Magnetic moments of Mn3Co20C6 (Fm-3m)

The starting structure is that of Ti3Ni20B6 (Fm-3m), with Ti replaced by Mn, Ni replaced by Co, and B replaced by C.

Method
VASP relaxed the atoms and the lattice in PBE, with PBE PAW potentials (C, Mn_pv, Co), a 520 eV cutoff, Gaussian smearing of 0.1 eV and 5×5×5 k-points along the computed cell's own vectors. The spins are collinear and spin–orbit coupling is left out, so no moment has an orbital part. An atom's moment is the part within a sphere round it, so the atoms' moments needn't add up to the cell's. In a test, such moments on V to Ni lay typically 0.2 to 0.4 μB from measured ordered moments.

Computing times, on virtual CPUs of a shared Intel Xeon server
Method | k-points | Work | Runs | Total CPU time
PBE (VASP) | 5×5×5 | 1 cell of 29 atoms, relaxed | 3 | 98 min
A total includes any relaxation, mostly from another method's geometry, and further runs for band edges, spin states, other properties or references, whose cells and meshes can differ.

The PBE formation energy is against the pure elements, each relaxed by the same method, and has no fitted corrections. In a test on known compounds, such values lay typically 0.05 eV per atom from measured enthalpies, and over 0.18 in one case of ten.

Structure
The crystal is cubic (Fm-3m). Its 29-atom cell in extended XYZ format, in Å:
29
Lattice="0 5.1662 5.1662 5.1662 0 5.1662 5.1662 5.1662 0" pbc="T T T"
C 5.166 5.166 7.494
C 5.166 2.838 5.166
C 2.838 5.166 5.166
C 5.166 5.166 2.838
C 5.166 7.494 5.166
C 7.494 5.166 5.166
Mn 0 0 0
Mn 7.749 7.749 7.749
Mn 2.583 2.583 2.583
Co 3.972 3.972 6.36
Co 3.972 6.36 3.972
Co 6.36 3.972 3.972
Co 6.36 6.36 6.36
Co 6.36 6.36 3.972
Co 6.36 3.972 6.36
Co 3.972 6.36 6.36
Co 3.972 3.972 3.972
Co 1.746 1.746 0
Co 1.746 5.166 3.421
Co 5.166 1.746 3.421
Co 1.746 3.421 5.166
Co 1.746 0 1.746
Co 5.166 3.421 1.746
Co 3.421 1.746 5.166
Co 3.421 5.166 1.746
Co 0 1.746 1.746
Co 3.421 3.421 0
Co 3.421 0 3.421
Co 0 3.421 3.421

Spin moments in μB, in the same order of atoms:
PBE: −0.04 −0.04 −0.04 −0.04 −0.04 −0.04 2.77 3.21 3.21 0.52 0.52 0.52 0.52 0.52 0.52 0.52 0.52 1.20 1.20 1.20 1.20 1.20 1.20 1.20 1.20 1.20 1.20 1.20 1.20

Results
Property | Method and value
Net spin moment of the 29-atom cell | PBE gives 27.38 μB
Formation energy | PBE gives 0.099 eV/atom
Volume | PBE gives 9.51 Å³ per atom

In PBE the state given has parallel spins, and no gap or one of under 0.1 eV. Its spins started with sizes of 4 μB on Mn and 2.5 μB on Co. The crystal was relaxed from a start with parallel spins. No other order was tried, so the true one is left open. The relaxation kept the symmetry of the atoms and their starting spins. Any distortions of under 0.02 Å were then averaged out.

As the formation energy is positive, the crystal is unstable against its elements in this method.